Relaxed structures: SrSnO3

In SrSnO3, every O atom was replaced by S or Se. Each began in the structure of SrSnO3, and the atoms and the lattice relaxed within its symmetry.

SrSnO3 (Pm-3m), unstable to distortion according to a learned potential, relaxed in r2SCAN (VASP):
{"group": "Pm-3m", "cell": {"a": 4.067}, "sites": [["O", "3c", 0, 0.5, 0.5], ["Sn", "1b", 0.5, 0.5, 0.5], ["Sr", "1a", 0, 0, 0]]}

SrSnO3 (Pm-3m), unstable to distortion according to a learned potential, relaxed in r2SCAN-L (VASP):
{"group": "Pm-3m", "cell": {"a": 4.076}, "sites": [["O", "3c", 0, 0.5, 0.5], ["Sn", "1b", 0.5, 0.5, 0.5], ["Sr", "1a", 0, 0, 0]]}

SrSnO3 (Pm-3m), unstable to distortion according to a learned potential, relaxed in LAK (VASP):
{"group": "Pm-3m", "cell": {"a": 4.089}, "sites": [["O", "3c", 0, 0.5, 0.5], ["Sn", "1b", 0.5, 0.5, 0.5], ["Sr", "1a", 0, 0, 0]]}

SrSnS3 (Pm-3m), unstable to distortion according to a learned potential, relaxed in r2SCAN-L (VASP):
{"group": "Pm-3m", "cell": {"a": 5.002}, "sites": [["S", "3c", 0, 0.5, 0.5], ["Sn", "1b", 0.5, 0.5, 0.5], ["Sr", "1a", 0, 0, 0]]}

SrSnS3 (Pm-3m), unstable to distortion according to a learned potential, relaxed in LAK (VASP):
{"group": "Pm-3m", "cell": {"a": 5.023}, "sites": [["S", "3c", 0, 0.5, 0.5], ["Sn", "1b", 0.5, 0.5, 0.5], ["Sr", "1a", 0, 0, 0]]}

SrSnSe3 (Pm-3m), unstable to distortion according to a learned potential, relaxed in r2SCAN (VASP):
{"group": "Pm-3m", "cell": {"a": 5.278}, "sites": [["Se", "3c", 0, 0.5, 0.5], ["Sn", "1b", 0.5, 0.5, 0.5], ["Sr", "1a", 0, 0, 0]]}

SrSnSe3 (Pm-3m), unstable to distortion according to a learned potential, relaxed in PBEsol (VASP):
{"group": "Pm-3m", "cell": {"a": 5.243}, "sites": [["Se", "3c", 0, 0.5, 0.5], ["Sn", "1b", 0.5, 0.5, 0.5], ["Sr", "1a", 0, 0, 0]]}

SrSnSe3 (Pm-3m), unstable to distortion according to a learned potential, relaxed in r2SCAN-L (VASP):
{"group": "Pm-3m", "cell": {"a": 5.286}, "sites": [["Se", "3c", 0, 0.5, 0.5], ["Sn", "1b", 0.5, 0.5, 0.5], ["Sr", "1a", 0, 0, 0]]}

SrSnSe3 (Pm-3m), unstable to distortion according to a learned potential, relaxed in LAK (VASP):
{"group": "Pm-3m", "cell": {"a": 5.33}, "sites": [["Se", "3c", 0, 0.5, 0.5], ["Sn", "1b", 0.5, 0.5, 0.5], ["Sr", "1a", 0, 0, 0]]}

SrSnSe3 (Pm-3m), unstable to distortion according to a learned potential, relaxed in HSE06 (VASP):
{"group": "Pm-3m", "cell": {"a": 5.26}, "sites": [["Se", "3c", 0, 0.5, 0.5], ["Sn", "1b", 0.5, 0.5, 0.5], ["Sr", "1a", 0, 0, 0]]}
